Computed properties of TaTi2ReS8 (P2/m)

This crystal was built from TaMo2ReS8 (P2/m; itself made from MoS2 by substitution) by replacing Mo by Ti.

The geometry is from r2SCAN+D3(BJ) (VASP, 450 eV cutoff) under symmetry constraints.

Computing times, on virtual CPUs of a shared Intel Xeon server
Method | k-points | One run
r2SCAN+D3(BJ) (VASP) | 6×10×3 | not given
r2SCAN+D3(BJ) (GPAW) | 6×10×3 | 4.4 min on 8 CPUs
r2SCAN (VASP) | 6×10×3 | not given
One run is the wall time to compute the 12-atom cell from scratch, at fixed geometry with those k-points, plus any analysis of its bands, orbitals and charges, which differs between methods.

A machine-learned potential finds that this structure, once disturbed, distorts and gains at least 30 meV per atom. The formation energy's elemental references include the S8 molecule. The density of states is a broadened average over interpolated bands, and can be 20% or more from the value at the Fermi level itself.

The crystal is monoclinic (P2/m). Its primitive cell in POSCAR format:
TaTi2ReS8
1.0
5.7617 0 0.0122
0 3.3188 0
-1.895 0 11.9246
S Ti Ta Re
8 2 1 1
Direct
0.1272 0 0.3778
0.3759 0 0.1236
0.1291 0.5 0.874
0.3765 0.5 0.6226
0.6241 0 0.8764
0.8728 0 0.6222
0.6235 0.5 0.3774
0.8709 0.5 0.126
0 0.5 0.5
0.5 0.5 0
0 0 0
0.5 0 0.5

Property | r2SCAN+D3(BJ)
Formation energy (eV/atom) | −1.184
Volume per atom (Å³) | 19.01
Density of states within 0.4 eV of E_F (states/eV per atom) | 0.46

It has no band gap in r2SCAN+D3(BJ), and the states at the Fermi level are mainly Re d, Ti d and S p.